Relaxed structures: ZnS

In ZnS, one Zn atom in 24 (site 2 of 4) was replaced by C, V or Ru. All runs used one cell of 48 atoms, in which the atoms and the lattice relaxed.

V substituting for Zn (site 2 of 4) in ZnS (P63mc), 1 in 24, spin-polarized, relaxed in r2SCAN (doubtful: the run may have ended in a false, metastable or unconverged electronic or spin state):
{"group": "P31m", "cell": {"a": 6.612, "c": 24.909}, "sites": [["S", "1a", 0, 0, 0.1564], ["S", "1a", 0, 0, 0.5308], ["S", "1a", 0, 0, 0.7814], ["S", "2b", "1/3", "2/3", 0.1562], ["S", "2b", "1/3", "2/3", 0.5309], ["S", "2b", "1/3", "2/3", 0.7807], ["S", "3c", 0, 0.3333, 0.4061], ["S", "3c", 0, 0.3432, 0.9066], ["S", "3c", 0, 0.6666, 0.2814], ["S", "3c", 0, 0.6667, 0.6556], ["S", "3c", 0, 0.6684, 0.0315], ["V", "1a", 0, 0, 0.8778], ["Zn", "1a", 0, 0, 0.2503], ["Zn", "1a", 0, 0, 0.6246], ["Zn", "2b", "1/3", "2/3", 0.2501], ["Zn", "2b", "1/3", "2/3", 0.6246], ["Zn", "2b", "1/3", "2/3", 0.874], ["Zn", "3c", 0, 0.3334, 0.4999], ["Zn", "3c", 0, 0.3361, 0.0004], ["Zn", "3c", 0, 0.6666, 0.3751], ["Zn", "3c", 0, 0.667, 0.1252], ["Zn", "3c", 0, 0.6678, 0.7496]]}

V substituting for Zn (site 2 of 4) in ZnS (P63mc), 1 in 24, spin-polarized, relaxed in r2SCAN+D3(BJ)-ATM (doubtful: the run may have ended in a false, metastable or unconverged electronic or spin state):
{"group": "P31m", "cell": {"a": 6.588, "c": 24.817}, "sites": [["S", "1a", 0, 0, 0.1564], ["S", "1a", 0, 0, 0.5308], ["S", "1a", 0, 0, 0.7816], ["S", "2b", "1/3", "2/3", 0.1562], ["S", "2b", "1/3", "2/3", 0.5309], ["S", "2b", "1/3", "2/3", 0.7806], ["S", "3c", 0, 0.3333, 0.4061], ["S", "3c", 0, 0.3434, 0.9066], ["S", "3c", 0, 0.6666, 0.2814], ["S", "3c", 0, 0.6668, 0.6557], ["S", "3c", 0, 0.6683, 0.0315], ["V", "1a", 0, 0, 0.8779], ["Zn", "1a", 0, 0, 0.2503], ["Zn", "1a", 0, 0, 0.6245], ["Zn", "2b", "1/3", "2/3", 0.2501], ["Zn", "2b", "1/3", "2/3", 0.6246], ["Zn", "2b", "1/3", "2/3", 0.8739], ["Zn", "3c", 0, 0.3334, 0.4999], ["Zn", "3c", 0, 0.3361, 0.0004], ["Zn", "3c", 0, 0.6666, 0.3751], ["Zn", "3c", 0, 0.667, 0.1252], ["Zn", "3c", 0, 0.6679, 0.7496]]}

Ru substituting for Zn (site 2 of 4) in ZnS (P63mc), 1 in 24, spin-polarized, relaxed in r2SCAN:
{"group": "P31m", "cell": {"a": 6.592, "c": 24.973}, "sites": [["Ru", "1a", 0, 0, 0.8738], ["S", "1a", 0, 0, 0.1566], ["S", "1a", 0, 0, 0.5312], ["S", "1a", 0, 0, 0.7788], ["S", "2b", "1/3", "2/3", 0.1565], ["S", "2b", "1/3", "2/3", 0.5307], ["S", "2b", "1/3", "2/3", 0.7818], ["S", "3c", 0, 0.3297, 0.9072], ["S", "3c", 0, 0.3332, 0.4062], ["S", "3c", 0, 0.6655, 0.6555], ["S", "3c", 0, 0.6666, 0.2815], ["S", "3c", 0, 0.6671, 0.0318], ["Zn", "1a", 0, 0, 0.2502], ["Zn", "1a", 0, 0, 0.6249], ["Zn", "2b", "1/3", "2/3", 0.2501], ["Zn", "2b", "1/3", "2/3", 0.624], ["Zn", "2b", "1/3", "2/3", 0.8754], ["Zn", "3c", 0, 0.3329, 0.4997], ["Zn", "3c", 0, 0.3339, 0.0008], ["Zn", "3c", 0, 0.665, 0.7492], ["Zn", "3c", 0, 0.6666, 0.375], ["Zn", "3c", 0, 0.6667, 0.1253]]}

Ru substituting for Zn (site 2 of 4) in ZnS (P63mc), 1 in 24, spin-polarized, relaxed in PBEsol:
{"group": "P31m", "cell": {"a": 6.551, "c": 24.795}, "sites": [["Ru", "1a", 0, 0, 0.8735], ["S", "1a", 0, 0, 0.1563], ["S", "1a", 0, 0, 0.5314], ["S", "1a", 0, 0, 0.7801], ["S", "2b", "1/3", "2/3", 0.1563], ["S", "2b", "1/3", "2/3", 0.531], ["S", "2b", "1/3", "2/3", 0.782], ["S", "3c", 0, 0.3261, 0.9066], ["S", "3c", 0, 0.3332, 0.4063], ["S", "3c", 0, 0.6659, 0.6559], ["S", "3c", 0, 0.6666, 0.2814], ["S", "3c", 0, 0.667, 0.0314], ["Zn", "1a", 0, 0, 0.25], ["Zn", "1a", 0, 0, 0.625], ["Zn", "2b", "1/3", "2/3", 0.25], ["Zn", "2b", "1/3", "2/3", 0.6244], ["Zn", "2b", "1/3", "2/3", 0.8758], ["Zn", "3c", 0, 0.333, 0.4998], ["Zn", "3c", 0, 0.3336, 0.0003], ["Zn", "3c", 0, 0.665, 0.7497], ["Zn", "3c", 0, 0.6666, 0.375], ["Zn", "3c", 0, 0.6667, 0.1249]]}

Ru substituting for Zn (site 2 of 4) in ZnS (P63mc), 1 in 24, spin-polarized, relaxed in r2SCAN+D3(BJ)-ATM:
{"group": "P31m", "cell": {"a": 6.568, "c": 24.885}, "sites": [["Ru", "1a", 0, 0, 0.8736], ["S", "1a", 0, 0, 0.1566], ["S", "1a", 0, 0, 0.5313], ["S", "1a", 0, 0, 0.7786], ["S", "2b", "1/3", "2/3", 0.1565], ["S", "2b", "1/3", "2/3", 0.5307], ["S", "2b", "1/3", "2/3", 0.7819], ["S", "3c", 0, 0.3298, 0.9072], ["S", "3c", 0, 0.3332, 0.4062], ["S", "3c", 0, 0.6654, 0.6555], ["S", "3c", 0, 0.6666, 0.2815], ["S", "3c", 0, 0.6671, 0.0318], ["Zn", "1a", 0, 0, 0.2502], ["Zn", "1a", 0, 0, 0.6249], ["Zn", "2b", "1/3", "2/3", 0.2501], ["Zn", "2b", "1/3", "2/3", 0.624], ["Zn", "2b", "1/3", "2/3", 0.8755], ["Zn", "3c", 0, 0.3328, 0.4996], ["Zn", "3c", 0, 0.3339, 0.0008], ["Zn", "3c", 0, 0.6647, 0.7492], ["Zn", "3c", 0, 0.6666, 0.375], ["Zn", "3c", 0, 0.6667, 0.1253]]}
